Trigonal SrCa2Zn8Ga from first principles

SrCa2Zn8Ga was modelled from SrCa2Zn9 (R-3m) by replacing 11.1% of the Zn by Ga in an ordered pattern.

Method
We optimised the atoms and lattice with plane-wave PBEsol, keeping the symmetry. For comparison we relaxed it with the hybrid HSE06 and the machine-learned potential PET-OMat-S.

Computing times, on virtual CPUs of a shared AMD EPYC server
Method | k-points | One run
PBEsol | 7×7×7 | 72 s on 1 CPU
r2SCAN | 7×7×7 | 67 s on 1 CPU
HSE06 | 7×7×7 | 46 s on 16 CPUs
PET-OMat-S | n/a | under 1 s on 1 CPU
One run is the wall time to compute the 12-atom cell from scratch, at fixed geometry with those k-points, plus any analysis of its bands, orbitals and charges, which differs between methods.

PBEsol: This metal's shear constants change too much with the k-mesh or smearing to give. HSE06 tends to make a metal's bands too wide and its moments too large, so a GGA is often nearer to measurement. The density of states is a broadened average over interpolated bands, and can be 20% or more from the value at the Fermi level itself.

Structure
The crystal is trigonal (R-3m). Its primitive cell in fractional coordinates:
a, b, c = 5.462, 5.462, 9.142 Å; α, β, γ = 107.38°, 107.38°, 60°
Ca 0.1438 0.1438 0.4314
Ca 0.8562 0.8562 0.5686
Ga 0.5 0.5 0.5
Zn 0.3354 0.3354 0.0063
Zn 0.6646 0.6646 0.9937
Zn 0.4144 0.9263 0.755
Zn 0.5856 0.0737 0.245
Zn 0.4144 0.4144 0.755
Zn 0.5856 0.5856 0.245
Zn 0.9263 0.4144 0.755
Zn 0.0737 0.5856 0.245
Sr 0 0 0

Stability
At 0 K, PBEsol finds no imaginary vibration at the zone centre. Its PBEsol energy of mixing from SrCa2Zn9 and SrCa2Ga9 in the R-3m structure is −13 meV/atom.

Properties
Formation energy (eV/atom): PBEsol gives −0.275, HSE06 gives −0.257, PET-OMat-S gives −0.260
Volume per atom (Å³): PBEsol gives 18.48, HSE06 gives 19.82, PET-OMat-S gives 19.80
Bulk modulus (GPa): PBEsol gives 60, PET-OMat-S gives 47
Density of states within 0.4 eV of E_F (states/eV per atom): PBEsol gives 0.42, HSE06 gives 0.35

It has no band gap in PBEsol. It has none in HSE06 either.